Relaxed structures: Hg3Zn3S2Se4

One point defect at a time was put into Hg3Zn3S2Se4: S vacancy (next to 4 Hg); Hg-on-Zn antisite (site 3 of 3). The perfect cell has 48 atoms. Its lattice was held, and the atoms relaxed.

Hg3Zn3S2Se4 (P3m1), relaxed in HSE06:
{"group": "P3m1", "cell": {"a": 4.129, "c": 20.412}, "sites": [["Hg", "1b", "1/3", "2/3", 0.3288], ["Hg", "1c", "2/3", "1/3", 0.1594], ["Hg", "1c", "2/3", "1/3", 0.5125], ["S", "1b", "1/3", "2/3", 0.2047], ["S", "1b", "1/3", "2/3", 0.5572], ["Se", "1b", "1/3", "2/3", 0.87], ["Se", "1c", "2/3", "1/3", 0.0293], ["Se", "1c", "2/3", "1/3", 0.3828], ["Se", "1c", "2/3", "1/3", 0.7105], ["Zn", "1b", "1/3", "2/3", 0.6722], ["Zn", "1b", "1/3", "2/3", 0.9911], ["Zn", "1c", "2/3", "1/3", 0.8315]]}

Hg3Zn3S2Se4 (P3m1), relaxed in r2SCAN+D3(BJ)-ATM:
{"group": "P3m1", "cell": {"a": 4.089, "c": 20.382}, "sites": [["Hg", "1a", 0, 0, 0.4869], ["Hg", "1a", 0, 0, 0.8428], ["Hg", "1c", "2/3", "1/3", 0.6724], ["S", "1c", "2/3", "1/3", 0.4402], ["S", "1c", "2/3", "1/3", 0.7956], ["Se", "1a", 0, 0, 0.2884], ["Se", "1a", 0, 0, 0.6159], ["Se", "1a", 0, 0, 0.9724], ["Se", "1c", "2/3", "1/3", 0.1302], ["Zn", "1a", 0, 0, 0.1686], ["Zn", "1c", "2/3", "1/3", 0.0102], ["Zn", "1c", "2/3", "1/3", 0.3265]]}

A neutral S vacancy (next to 4 Hg) in Hg3Zn3S2Se4 (P3m1), 48-atom cell, relaxed in HSE06:
{"group": "P3m1", "cell": {"a": 8.258, "c": 20.412}, "sites": [["Hg", "1a", 0, 0, 0.7519], ["Hg", "1c", "2/3", "1/3", 0.4889], ["Hg", "1c", "2/3", "1/3", 0.8406], ["Hg", "3d", 0.0294, 0.5147, 0.6441], ["Hg", "3d", 0.1647, 0.3294, 0.4928], ["Hg", "3d", 0.188, 0.3761, 0.8381], ["S", "1a", 0, 0, 0.4426], ["S", "3d", 0.0037, 0.5019, 0.4448], ["S", "3d", 0.5038, 0.0076, 0.788], ["Se", "1a", 0, 0, 0.1279], ["Se", "1c", "2/3", "1/3", 0.2905], ["Se", "1c", "2/3", "1/3", 0.6171], ["Se", "1c", "2/3", "1/3", 0.97], ["Se", "3d", 0.0001, 0.5, 0.1289], ["Se", "3d", 0.1415, 0.283, 0.623], ["Se", "3d", 0.1664, 0.3329, 0.9673], ["Se", "3d", 0.1668, 0.3335, 0.2893], ["Zn", "1a", 0, 0, 0.0069], ["Zn", "1a", 0, 0, 0.3285], ["Zn", "1c", "2/3", "1/3", 0.1695], ["Zn", "3d", 0.0015, 0.5007, 0.3301], ["Zn", "3d", 0.1668, 0.3335, 0.1687], ["Zn", "3d", 0.5002, 0.0004, 0.0081]]}

A neutral S vacancy (next to 4 Hg) in Hg3Zn3S2Se4 (P3m1), 48-atom cell, relaxed in PBEsol:
{"group": "P3m1", "cell": {"a": 8.161, "c": 20.287}, "sites": [["Hg", "1a", 0, 0, 0.7526], ["Hg", "1c", "2/3", "1/3", 0.4881], ["Hg", "1c", "2/3", "1/3", 0.8416], ["Hg", "3d", 0.0301, 0.5151, 0.6466], ["Hg", "3d", 0.1646, 0.3292, 0.4945], ["Hg", "3d", 0.1851, 0.3702, 0.8362], ["S", "1a", 0, 0, 0.4425], ["S", "3d", 0.0052, 0.5026, 0.4446], ["S", "3d", 0.5049, 0.0097, 0.7858], ["Se", "1a", 0, 0, 0.1277], ["Se", "1c", "2/3", "1/3", 0.2906], ["Se", "1c", "2/3", "1/3", 0.6164], ["Se", "1c", "2/3", "1/3", 0.9705], ["Se", "3d", 0.0002, 0.5001, 0.1286], ["Se", "3d", 0.138, 0.276, 0.6249], ["Se", "3d", 0.1663, 0.3326, 0.9666], ["Se", "3d", 0.1667, 0.3333, 0.2891], ["Zn", "1a", 0, 0, 0.0068], ["Zn", "1a", 0, 0, 0.3287], ["Zn", "1c", "2/3", "1/3", 0.1695], ["Zn", "3d", 0.0011, 0.5005, 0.0076], ["Zn", "3d", 0.0021, 0.501, 0.3301], ["Zn", "3d", 0.1668, 0.3336, 0.1686]]}

A neutral S vacancy (next to 4 Hg) in Hg3Zn3S2Se4 (P3m1), 48-atom cell, relaxed in r2SCAN:
{"group": "P3m1", "cell": {"a": 8.216, "c": 20.445}, "sites": [["Hg", "1a", 0, 0, 0.7583], ["Hg", "1c", "2/3", "1/3", 0.4892], ["Hg", "1c", "2/3", "1/3", 0.8431], ["Hg", "3d", 0.0336, 0.5168, 0.6426], ["Hg", "3d", 0.1646, 0.3293, 0.4932], ["Hg", "3d", 0.1883, 0.3766, 0.8384], ["S", "1a", 0, 0, 0.4408], ["S", "3d", 0.0042, 0.5021, 0.4432], ["S", "3d", 0.5048, 0.0097, 0.7869], ["Se", "1a", 0, 0, 0.1279], ["Se", "1c", "2/3", "1/3", 0.29], ["Se", "1c", "2/3", "1/3", 0.6169], ["Se", "1c", "2/3", "1/3", 0.9718], ["Se", "3d", 0.0002, 0.5001, 0.1291], ["Se", "3d", 0.1388, 0.2775, 0.6233], ["Se", "3d", 0.1664, 0.3329, 0.9681], ["Se", "3d", 0.1667, 0.3335, 0.2886], ["Zn", "1a", 0, 0, 0.0077], ["Zn", "1a", 0, 0, 0.3278], ["Zn", "1c", "2/3", "1/3", 0.1697], ["Zn", "3d", 0.0006, 0.5003, 0.0089], ["Zn", "3d", 0.0017, 0.5008, 0.3294], ["Zn", "3d", 0.1668, 0.3335, 0.1688]]}

A neutral S vacancy (next to 4 Hg) in Hg3Zn3S2Se4 (P3m1), 48-atom cell, relaxed in r2SCAN+D3(BJ)-ATM:
{"group": "P3m1", "cell": {"a": 8.177, "c": 20.382}, "sites": [["Hg", "1a", 0, 0, 0.7567], ["Hg", "1c", "2/3", "1/3", 0.4894], ["Hg", "1c", "2/3", "1/3", 0.8432], ["Hg", "3d", 0.0335, 0.5168, 0.6438], ["Hg", "3d", 0.1645, 0.3291, 0.494], ["Hg", "3d", 0.1867, 0.3734, 0.8375], ["S", "1a", 0, 0, 0.441], ["S", "3d", 0.0047, 0.5023, 0.4434], ["S", "3d", 0.505, 0.0101, 0.7862], ["Se", "1a", 0, 0, 0.1278], ["Se", "1c", "2/3", "1/3", 0.29], ["Se", "1c", "2/3", "1/3", 0.6171], ["Se", "1c", "2/3", "1/3", 0.9716], ["Se", "3d", 0.0002, 0.5001, 0.1288], ["Se", "3d", 0.1381, 0.2761, 0.624], ["Se", "3d", 0.1663, 0.3326, 0.9675], ["Se", "3d", 0.1667, 0.3335, 0.2886], ["Zn", "1a", 0, 0, 0.0075], ["Zn", "1a", 0, 0, 0.3279], ["Zn", "1c", "2/3", "1/3", 0.1696], ["Zn", "3d", 0.0011, 0.5005, 0.0086], ["Zn", "3d", 0.0018, 0.5009, 0.3296], ["Zn", "3d", 0.1668, 0.3335, 0.1688]]}

A neutral Hg-on-Zn antisite (site 3 of 3) in Hg3Zn3S2Se4 (P3m1), 48-atom cell, relaxed in HSE06:
{"group": "P3m1", "cell": {"a": 8.258, "c": 20.412}, "sites": [["Hg", "1a", 0, 0, 0.327], ["Hg", "1a", 0, 0, 0.6691], ["Hg", "1c", "2/3", "1/3", 0.4879], ["Hg", "1c", "2/3", "1/3", 0.8405], ["Hg", "3d", 0.1654, 0.3308, 0.8405], ["Hg", "3d", 0.1688, 0.3376, 0.4895], ["Hg", "3d", 0.501, 0.002, 0.6729], ["S", "1a", 0, 0, 0.4516], ["S", "1a", 0, 0, 0.7942], ["S", "3d", 0.0002, 0.5001, 0.7964], ["S", "3d", 0.5, 0.0001, 0.443], ["Se", "1a", 0, 0, 0.1301], ["Se", "1c", "2/3", "1/3", 0.2893], ["Se", "1c", "2/3", "1/3", 0.6176], ["Se", "1c", "2/3", "1/3", 0.9702], ["Se", "3d", 0.1664, 0.3328, 0.9704], ["Se", "3d", 0.1683, 0.3365, 0.619], ["Se", "3d", 0.1751, 0.3503, 0.2865], ["Se", "3d", 0.5007, 0.0015, 0.1284], ["Zn", "1a", 0, 0, 0.009], ["Zn", "1c", "2/3", "1/3", 0.168], ["Zn", "3d", 0.1679, 0.3358, 0.1661], ["Zn", "3d", 0.5002, 0.0004, 0.0076], ["Zn", "3d", 0.5005, 0.001, 0.3282]]}

A neutral Hg-on-Zn antisite (site 3 of 3) in Hg3Zn3S2Se4 (P3m1), 48-atom cell, relaxed in PBEsol:
{"group": "P3m1", "cell": {"a": 8.161, "c": 20.287}, "sites": [["Hg", "1a", 0, 0, 0.327], ["Hg", "1a", 0, 0, 0.6695], ["Hg", "1c", "2/3", "1/3", 0.4872], ["Hg", "1c", "2/3", "1/3", 0.8417], ["Hg", "3d", 0.165, 0.3299, 0.8419], ["Hg", "3d", 0.1695, 0.339, 0.4885], ["Hg", "3d", 0.5011, 0.0022, 0.6744], ["S", "1a", 0, 0, 0.4514], ["S", "1a", 0, 0, 0.7937], ["S", "3d", 0.0005, 0.5002, 0.7968], ["S", "3d", 0.5002, 0.0005, 0.4413], ["Se", "1a", 0, 0, 0.1305], ["Se", "1c", "2/3", "1/3", 0.2886], ["Se", "1c", "2/3", "1/3", 0.6168], ["Se", "1c", "2/3", "1/3", 0.9712], ["Se", "3d", 0.1663, 0.3326, 0.9716], ["Se", "3d", 0.1688, 0.3375, 0.6179], ["Se", "3d", 0.1757, 0.3514, 0.2858], ["Se", "3d", 0.5008, 0.0016, 0.1285], ["Zn", "1a", 0, 0, 0.0101], ["Zn", "1c", "2/3", "1/3", 0.1679], ["Zn", "3d", 0.168, 0.3359, 0.1659], ["Zn", "3d", 0.5002, 0.0005, 0.0083], ["Zn", "3d", 0.5006, 0.0013, 0.3272]]}

A neutral Hg-on-Zn antisite (site 3 of 3) in Hg3Zn3S2Se4 (P3m1), 48-atom cell, relaxed in r2SCAN:
{"group": "P3m1", "cell": {"a": 8.216, "c": 20.445}, "sites": [["Hg", "1a", 0, 0, 0.3278], ["Hg", "1a", 0, 0, 0.6649], ["Hg", "1c", "2/3", "1/3", 0.4863], ["Hg", "1c", "2/3", "1/3", 0.8424], ["Hg", "3d", 0.163, 0.326, 0.8422], ["Hg", "3d", 0.1699, 0.3399, 0.4894], ["Hg", "3d", 0.5027, 0.0055, 0.6754], ["S", "1a", 0, 0, 0.4517], ["S", "1a", 0, 0, 0.7915], ["S", "3d", 0.0001, 0.5001, 0.4403], ["S", "3d", 0.0008, 0.5004, 0.7977], ["Se", "1a", 0, 0, 0.1305], ["Se", "1c", "2/3", "1/3", 0.2881], ["Se", "1c", "2/3", "1/3", 0.6159], ["Se", "1c", "2/3", "1/3", 0.9718], ["Se", "3d", 0.1662, 0.3324, 0.9718], ["Se", "3d", 0.1707, 0.3413, 0.6182], ["Se", "3d", 0.1756, 0.3512, 0.2854], ["Se", "3d", 0.5007, 0.0014, 0.1284], ["Zn", "1a", 0, 0, 0.0105], ["Zn", "1c", "2/3", "1/3", 0.1679], ["Zn", "3d", 0.1679, 0.3359, 0.1661], ["Zn", "3d", 0.5002, 0.0004, 0.0086], ["Zn", "3d", 0.5004, 0.0008, 0.3267]]}

A neutral Hg-on-Zn antisite (site 3 of 3) in Hg3Zn3S2Se4 (P3m1), 48-atom cell, relaxed in r2SCAN+D3(BJ)-ATM:
{"group": "P3m1", "cell": {"a": 8.177, "c": 20.382}, "sites": [["Hg", "1a", 0, 0, 0.328], ["Hg", "1a", 0, 0, 0.6663], ["Hg", "1c", "2/3", "1/3", 0.4871], ["Hg", "1c", "2/3", "1/3", 0.8428], ["Hg", "3d", 0.1635, 0.327, 0.8425], ["Hg", "3d", 0.1703, 0.3407, 0.4892], ["Hg", "3d", 0.5021, 0.0042, 0.6753], ["S", "1a", 0, 0, 0.4518], ["S", "1a", 0, 0, 0.7921], ["S", "3d", 0.0007, 0.5003, 0.7975], ["S", "3d", 0.5003, 0.0005, 0.44], ["Se", "1a", 0, 0, 0.1304], ["Se", "1c", "2/3", "1/3", 0.2879], ["Se", "1c", "2/3", "1/3", 0.6161], ["Se", "1c", "2/3", "1/3", 0.9719], ["Se", "3d", 0.1662, 0.3324, 0.9719], ["Se", "3d", 0.1702, 0.3404, 0.6179], ["Se", "3d", 0.1756, 0.3511, 0.2853], ["Se", "3d", 0.5007, 0.0014, 0.1283], ["Zn", "1a", 0, 0, 0.0105], ["Zn", "1c", "2/3", "1/3", 0.1678], ["Zn", "3d", 0.1679, 0.3357, 0.1661], ["Zn", "3d", 0.5002, 0.0003, 0.0086], ["Zn", "3d", 0.5005, 0.0011, 0.3265]]}
